Relaxed structures: Zr4CrN5

One point defect at a time was put into Zr4CrN5: Zr vacancy (site 1 of 2); Zr vacancy (site 2 of 2). The perfect cell has 30 atoms. Its lattice was held, and the atoms relaxed.

A neutral Zr vacancy (site 1 of 2) in Zr4CrN5 (Immm), 30-atom cell, spin-polarized, relaxed in PBEsol:
29
Lattice="3.1692 4.5101 0 -6.3383 4.5101 0 -1.5846 -2.255 7.8661" pbc="T T T"
N -3.169 4.51 0.039
Cr 0 2.255 0.066
N -1.669 2.244 1.396
N -4.67 6.776 1.396
N -1.585 6.765 1.472
Zr -1.545 4.465 1.562
Zr 1.585 4.51 1.559
Zr -4.794 4.555 1.562
Zr -3.106 2.301 3.114
N -3.169 4.51 3.136
Zr -3.232 6.719 3.114
N -6.353 4.434 3.151
N 0.015 4.586 3.151
Zr -1.585 0 4.691
N -4.754 2.255 4.714
Zr -4.777 4.539 4.717
Zr -1.561 4.481 4.717
N -1.647 2.244 4.778
N -4.692 6.776 4.778
Zr 0 2.255 6.296
N -3.16 -0.001 6.388
N -0.01 0.001 6.388
Zr -3.191 2.24 6.378
Zr -6.316 2.27 6.378
N -3.169 4.51 6.368
Cr -4.744 4.522 7.848
Cr -1.595 4.498 7.848
N -1.593 -2.239 7.862
N -1.577 2.239 7.862

A neutral Zr vacancy (site 2 of 2) in Zr4CrN5 (Immm), 30-atom cell, spin-polarized, relaxed in PBEsol:
29
Lattice="3.1692 4.5101 0 -6.3383 4.5101 0 -1.5846 -2.255 7.8661" pbc="T T T"
N -6.28 4.519 0.036
N -0.058 4.501 0.036
Zr 1.585 4.51 1.362
N -1.585 6.765 1.447
N -1.587 2.248 1.463
N 1.587 2.262 1.463
Zr -4.724 4.532 1.557
Zr -1.614 4.488 1.557
N -0.027 0.007 3.14
Zr -3.198 2.232 3.099
N 0.027 4.503 3.14
Zr -3.141 6.788 3.099
Zr 0 2.255 3.166
N -3.169 4.51 3.203
N -1.641 2.242 4.668
N -4.754 2.255 4.741
N -4.697 6.778 4.668
Zr -1.585 0 4.84
Zr -4.796 4.549 4.795
Zr -1.542 4.471 4.795
N -3.159 0.067 6.413
Zr -6.397 2.219 6.363
Zr -3.11 2.291 6.363
N -6.348 4.443 6.413
N -3.169 4.51 6.419
Cr -1.585 0 7.764
Cr -4.783 4.528 7.823
Cr -1.556 4.492 7.823
N -4.754 2.255 7.861
